Computed properties of PbSn2ZnS4 (Pmm2)

The starting structure is that of PbS (Fm-3m), with 1/2 of the Pb replaced by Sn and 1/4 of the Pb replaced by Zn in one ordered arrangement.

Method
Structure relaxed by r2SCAN in the program VASP. Relaxed separately: PBEsol (GPAW), the machine-learned potential SevenNet-0 and LDA (VASP).

Computing times, on virtual CPUs of a shared Intel Xeon server
Method | k-points | One run
r2SCAN (VASP) | 9×6×4 | not given
r2SCAN (GPAW) | 9×6×4 | 4.2 min on 8 CPUs
PBEsol (GPAW) | 9×6×4 | 4.3 min on 2 CPUs
LDA (VASP) | 9×6×4 | not given
TPSS (VASP) | 9×6×4 | not given
MS0 (VASP) | 9×6×4 | not given
SevenNet-0 | n/a | under 1 s on 1 CPU
One run is the wall time to compute the 8-atom cell from scratch, at fixed geometry with those k-points, plus any analysis of its bands, orbitals and charges, which differs between methods.

A machine-learned potential finds that this structure, once disturbed, distorts and gains at least 51 meV per atom. The formation energy's elemental references include the S8 molecule.

Properties
Method | Formation energy (eV/atom) | Volume per atom (Å³)
r2SCAN | −0.479 | 24.06
PBEsol | −0.445 | 22.81
SevenNet-0 | −0.438 | 24.40
LDA | −0.499 | 22.27

It has no band gap in r2SCAN. The hybrid MN12-SX in the program VASP has no result, as it failed a test of convergence.

Stability
At 0 K, SevenNet-0 finds it unstable, with imaginary vibration at the zone centre (down to 144i cm⁻¹).

Structure
The crystal is orthorhombic (Pmm2). Its primitive cell in JSON:
{"lattice_angstrom": [[3.9682, 0.0, 0.0], [0.0, 5.7412, 0.0], [0.0, 0.0, 8.4501]], "species": ["S", "S", "S", "S", "Zn", "Sn", "Sn", "Pb"], "fractional": [[0.0, 0.5, 0.5084], [0.0, 0.5, 0.0741], [0.5, 0.0, 0.2554], [0.5, 0.0, 0.7342], [0.5, 0.5, 0.2138], [0.0, 0.0, 0.4887], [0.5, 0.5, 0.7219], [0.0, 0.0, 0.0036]]}

Zn has 4 S at 2.31 to 2.89 Å; Pb has 6 S at 2.91 to 3.02 Å.